Relaxed structures: Cd6Se5Te

A uniaxial stress strained Cd6Se5Te along [0001]. Positive strain is tensile. The atoms and the rest of the lattice relaxed, so that the only stress is the imposed one.

Cd6Se5Te (R3), +1% uniaxial strain along [0001], relaxed in PBEsol (VASP):
{"group": "R3", "cell": {"a": 7.514, "c": 21.558}, "sites": [["Cd", "3a", 0, 0, 0.1709], ["Cd", "3a", 0, 0, 0.4966], ["Cd", "3a", 0, 0, 0.8361], ["Cd", "9b", 0.0176, 0.3376, 0.3311], ["Se", "3a", 0, 0, 0.3735], ["Se", "3a", 0, 0, 0.7117], ["Se", "9b", 0.0045, 0.3378, 0.2083], ["Te", "3a", 0, 0, 0.0414]]}

Cd6Se5Te (R3), +2% uniaxial strain along [0001], relaxed in PBEsol (VASP):
{"group": "R3", "cell": {"a": 7.492, "c": 21.771}, "sites": [["Cd", "3a", 0, 0, 0.1646], ["Cd", "3a", 0, 0, 0.5038], ["Cd", "3a", 0, 0, 0.8294], ["Cd", "9b", 0.0042, 0.3507, 0.0027], ["Se", "3a", 0, 0, 0.2881], ["Se", "3a", 0, 0, 0.626], ["Se", "9b", 0.0046, 0.3378, 0.1246], ["Te", "3a", 0, 0, 0.958]]}

Cd6Se5Te (R3), +3% uniaxial strain along [0001], relaxed in PBEsol (VASP):
{"group": "R3", "cell": {"a": 7.469, "c": 21.985}, "sites": [["Cd", "3a", 0, 0, 0.1651], ["Cd", "3a", 0, 0, 0.5042], ["Cd", "3a", 0, 0, 0.8298], ["Cd", "9b", 0.0042, 0.3506, 0.003], ["Se", "3a", 0, 0, 0.2879], ["Se", "3a", 0, 0, 0.6256], ["Se", "9b", 0.0047, 0.3378, 0.1242], ["Te", "3a", 0, 0, 0.9575]]}

Cd6Se5Te (R3), +3% uniaxial strain along [0001], other dimensions held, relaxed in PBEsol (VASP):
{"group": "R3", "cell": {"a": 7.538, "c": 21.985}, "sites": [["Cd", "3a", 0, 0, 0.1704], ["Cd", "3a", 0, 0, 0.4965], ["Cd", "3a", 0, 0, 0.8351], ["Cd", "9b", 0.0169, 0.3371, 0.3307], ["Se", "3a", 0, 0, 0.3742], ["Se", "3a", 0, 0, 0.7116], ["Se", "9b", 0.0001, 0.3292, 0.5421], ["Te", "3a", 0, 0, 0.0421]]}
